Orthorhombic NbTaW2 from first principles

NbTaW2 was derived from TiTaW2 (Cmm2; itself made from W by substitution) by replacing Ti by Nb.

How was it computed?
We optimised the atoms and lattice with plane-wave PBEsol in VASP, keeping the symmetry. For comparison we relaxed it with the machine-learned potential PET-OMat-S.

Computing times, on virtual CPUs of a shared server
Method | k-points | One run
PBEsol (VASP) | 13×13×4 | 2.2 min on 1 CPU
PET-OMat-S | n/a | under 1 s on 1 CPU
One run is the wall time to compute the 4-atom cell from scratch, at fixed geometry with those k-points, plus any analysis of its bands, orbitals and charges, which differs between methods.

The plasma energy is the unscreened one, from the bands' slopes on the Fermi surface, which was sampled on a fine grid of its own, and not on the k-mesh. It is not the plasmon's energy, which is shifted by transitions between bands. Among metals that have been measured, Drude fits to optical data mostly come within 10% of such values for simple and noble metals. They are up to about 40% lower for transition metals and their compounds, and lower still for strongly correlated ones. The mean over directions is a root mean square. Spin-orbit coupling can matter with Ta and W: in tests on metals with 5d elements, it lowered the plasma energy by 5% typically and 17% at most. The product ρλ of resistivity and mean free path follows from the Fermi surface alone, which was sampled on a fine grid of its own, and not on the k-mesh. It assumes one mean free path λ for all electrons, and gives neither ρ nor λ by itself. The smaller it is, the less resistivity a thin film's or wire's surfaces add. As a guide to real films it is rough: among metals that have been measured, fits to resistivity against thickness match it for some, and are larger for most, at times tenfold. The mean over directions is a harmonic one. Spin-orbit coupling can matter with Ta and W: in tests on W and Pt, it raised ρλ by 10 to 25%.

Where are the atoms?
The crystal is orthorhombic (Cmm2). Its primitive cell in JSON:
{"lattice_angstrom": [[1.5989, -2.2784, 0.0], [1.5989, 2.2784, 0.0], [0.0, 0.0, 9.0735]], "species": ["Nb", "Ta", "W", "W"], "fractional": [[0.0, 0.0, 0.5061], [0.5, 0.5, 0.2437], [0.0, 0.0, 0.9944], [0.5, 0.5, 0.7558]]}

What does the calculation predict?
Formation energy (eV/atom): PBEsol gives −0.044, PET-OMat-S gives −0.035
Volume per atom (Å³): PBEsol gives 16.53, PET-OMat-S gives 17.13
Drude plasma energy (mean over directions), in eV: PBEsol gives 7.10
Resistivity times mean free path, ρλ (mean over directions), in 10⁻¹⁶ Ω m²: PBEsol gives 7.45

It has no band gap in PBEsol, and the states at the Fermi level are mainly W d, Ta d and Nb d.

What is known of its stability?
At 0 K, PET-OMat-S finds no imaginary vibration in a supercell of 64 atoms.